Relaxed structures: HfPtS4

Biaxial strain was applied to HfPtS4 in the (100) plane. Positive strain is tensile. Indices refer to the conventional cell of the ordered crystal (P2/m). On the hexagonal axes of the simpler crystal in which Hf and Pt aren't told apart, (100) is of the type {0001}. The atoms and the rest of the lattice relaxed, so that the only stress is the imposed one.

HfPtS4 (P2/m), +1.2% biaxial strain in the (100) plane, relaxed in rev-vdW-DF2 (Quantum ESPRESSO):
{"group": "P2/m", "cell": {"a": 5.676, "b": 3.651, "c": 5.981, "beta": 91.98}, "sites": [["Hf", "1f", 0, 0.5, 0.5], ["Pt", "1a", 0, 0, 0], ["S", "2m", 0.2586, 0, 0.6802], ["S", "2n", 0.2416, 0.5, 0.1489]]}

HfPtS4 (P2/m), +2.4% biaxial strain in the (100) plane, relaxed in rev-vdW-DF2 (Quantum ESPRESSO):
{"group": "P2/m", "cell": {"a": 5.612, "b": 3.694, "c": 6.052, "beta": 91.94}, "sites": [["Hf", "1f", 0, 0.5, 0.5], ["Pt", "1a", 0, 0, 0], ["S", "2m", 0.2576, 0, 0.6805], ["S", "2n", 0.2401, 0.5, 0.1487]]}

HfPtS4 (P2/m), +2.4% biaxial strain in the (100) plane, other dimensions held, relaxed in rev-vdW-DF2 (Quantum ESPRESSO):
{"group": "P2/m", "cell": {"a": 5.74, "b": 3.694, "c": 6.053, "beta": 92.1}, "sites": [["Hf", "1f", 0, 0.5, 0.5], ["Pt", "1a", 0, 0, 0], ["S", "2m", 0.2522, 0, 0.6814], ["S", "2n", 0.2356, 0.5, 0.1491]]}
